Relaxed structures: CaHfO3

Hydrostatic pressure was applied to CaHfO3. The atoms and the lattice relaxed at each pressure.

CaHfO3 (Pm-3m), unstable to distortion according to a learned potential, relaxed in PBE (GPAW):
{"group": "Pm-3m", "cell": {"a": 4.121}, "sites": [["Ca", "1b", 0.5, 0.5, 0.5], ["Hf", "1a", 0, 0, 0], ["O", "3d", 0, 0, 0.5]]}

CaHfO3 (Pm-3m), at 2 GPa, relaxed in PBE (GPAW):
{"group": "Pm-3m", "cell": {"a": 4.104}, "sites": [["Ca", "1b", 0.5, 0.5, 0.5], ["Hf", "1a", 0, 0, 0], ["O", "3d", 0, 0, 0.5]]}

CaHfO3 (Pm-3m), at 4 GPa, relaxed in PBE (GPAW):
{"group": "Pm-3m", "cell": {"a": 4.089}, "sites": [["Ca", "1b", 0.5, 0.5, 0.5], ["Hf", "1a", 0, 0, 0], ["O", "3d", 0, 0, 0.5]]}

CaHfO3 (Pm-3m), at 6 GPa, relaxed in PBE (GPAW):
{"group": "Pm-3m", "cell": {"a": 4.075}, "sites": [["Ca", "1b", 0.5, 0.5, 0.5], ["Hf", "1a", 0, 0, 0], ["O", "3d", 0, 0, 0.5]]}

CaHfO3 (Pm-3m), at 8 GPa, relaxed in PBE (GPAW):
{"group": "Pm-3m", "cell": {"a": 4.061}, "sites": [["Ca", "1b", 0.5, 0.5, 0.5], ["Hf", "1a", 0, 0, 0], ["O", "3d", 0, 0, 0.5]]}
